Crystal record: Sc5As4Te (Immm)

The starting structure is a calculated one from the Alexandria database (agm006132053).

How was it computed?
Structure relaxed by r2SCAN in the program VASP. Relaxed separately: PBEsol (VASP), the machine-learned potential PET-OMat-S and BEEF-vdW (VASP).

Computing times, on virtual CPUs of a shared Intel Xeon server
Method | k-points | One run
r2SCAN (VASP) | 8×8×8 | not given
r2SCAN (GPAW) | 8×8×8 | 2.5 h on 8 CPUs
PBEsol (VASP) | 8×8×8 | not given
BEEF-vdW (VASP) | 8×8×8 | not given
rSCAN (VASP) | 8×8×8 | not given
PET-OMat-S | n/a | under 1 s on 1 CPU
One run is the wall time to compute the 10-atom cell from scratch, at fixed geometry with those k-points, plus any analysis of its bands, orbitals and charges, which differs between methods.

BEEF-vdW is a GGA with nonlocal correlation for dispersion forces, fitted with surface chemistry in mind. The density of states is a broadened average over interpolated bands, and can be 20% or more from the value at the Fermi level itself.

What does the calculation predict?
Method | Formation energy (eV/atom) | Volume per atom (Å³) | Bulk modulus (GPa) | Density of states at E_F (states/eV per atom)
r2SCAN | −1.569 | 21.55 | n/a | 0.21
PBEsol | −1.383 | 20.77 | n/a | 0.21
PET-OMat-S | −1.336 | 21.63 | 80 | n/a
BEEF-vdW | −1.302 | 21.80 | n/a | 0.23

It has no band gap in r2SCAN, and the states at the Fermi level are mainly Sc d.

What is known of its stability?
At 0 K, PET-OMat-S finds no imaginary vibration in a supercell of 80 atoms.

Where are the atoms?
The crystal is orthorhombic (Immm). Its primitive cell in fractional coordinates:
a, b, c = 3.922, 5.578, 10.424 Å; α, β, γ = 105.52°, 100.84°, 90°
Sc 0 0 0
Sc 0.8018 0.8018 0.6037
Sc 0.1982 0.1982 0.3963
Sc 0.6127 0.6127 0.2254
Sc 0.3873 0.3873 0.7746
As 0.4003 0.9003 0.8007
As 0.5997 0.0997 0.1993
As 0.2037 0.7037 0.4075
As 0.7963 0.2963 0.5925
Te 0 0.5 0